Relaxed structures: HfSeH2

In HfSeH2, every Se atom was replaced by S or Te. Each began in the structure of HfSeH2, and the atoms and the lattice relaxed within its symmetry.

HfSeH2 (I4mm), relaxed in r2SCAN (VASP):
{"group": "I4mm", "cell": {"a": 3.435, "c": 8.649}, "sites": [["H", "4b", 0, 0.5, 0.4018], ["Hf", "2a", 0, 0, 0.9985], ["Se", "2a", 0, 0, 0.6642]]}

HfSeH2 (I4mm), relaxed in PBEsol (Quantum ESPRESSO):
{"group": "I4mm", "cell": {"a": 3.424, "c": 8.516}, "sites": [["H", "4b", 0, 0.5, 0.3986], ["Hf", "2a", 0, 0, 0.0016], ["Se", "2a", 0, 0, 0.6674]]}

HfSH2 (I4mm), relaxed in r2SCAN (VASP):
{"group": "I4mm", "cell": {"a": 3.347, "c": 8.28}, "sites": [["H", "4b", 0, 0.5, 0.3987], ["Hf", "2a", 0, 0, 0.0051], ["S", "2a", 0, 0, 0.6638]]}

HfSH2 (I4mm), relaxed in PBEsol (Quantum ESPRESSO):
{"group": "I4mm", "cell": {"a": 3.34, "c": 8.114}, "sites": [["H", "4b", 0, 0.5, 0.3953], ["Hf", "2a", 0, 0, 0.0083], ["S", "2a", 0, 0, 0.6674]]}

HfTeH2 (I4mm), relaxed in PBEsol (Quantum ESPRESSO):
{"group": "I4mm", "cell": {"a": 3.572, "c": 9.1}, "sites": [["H", "4b", 0, 0.5, 0.4036], ["Hf", "2a", 0, 0, 0.9927], ["Te", "2a", 0, 0, 0.6665]]}

HfSH2 (I4mm), held on the lattice of HfSeH2, relaxed in r2SCAN (VASP):
{"group": "I4mm", "cell": {"a": 3.435, "c": 8.647}, "sites": [["H", "4b", 0, 0.5, 0.4027], ["Hf", "2a", 0, 0, 0.0038], ["S", "2a", 0, 0, 0.6572]]}

HfSH2 (I4mm), held on the lattice of HfSeH2, relaxed in PBEsol (Quantum ESPRESSO):
{"group": "I4mm", "cell": {"a": 3.424, "c": 8.516}, "sites": [["H", "4b", 0, 0.5, 0.3996], ["Hf", "2a", 0, 0, 0.0063], ["S", "2a", 0, 0, 0.6608]]}
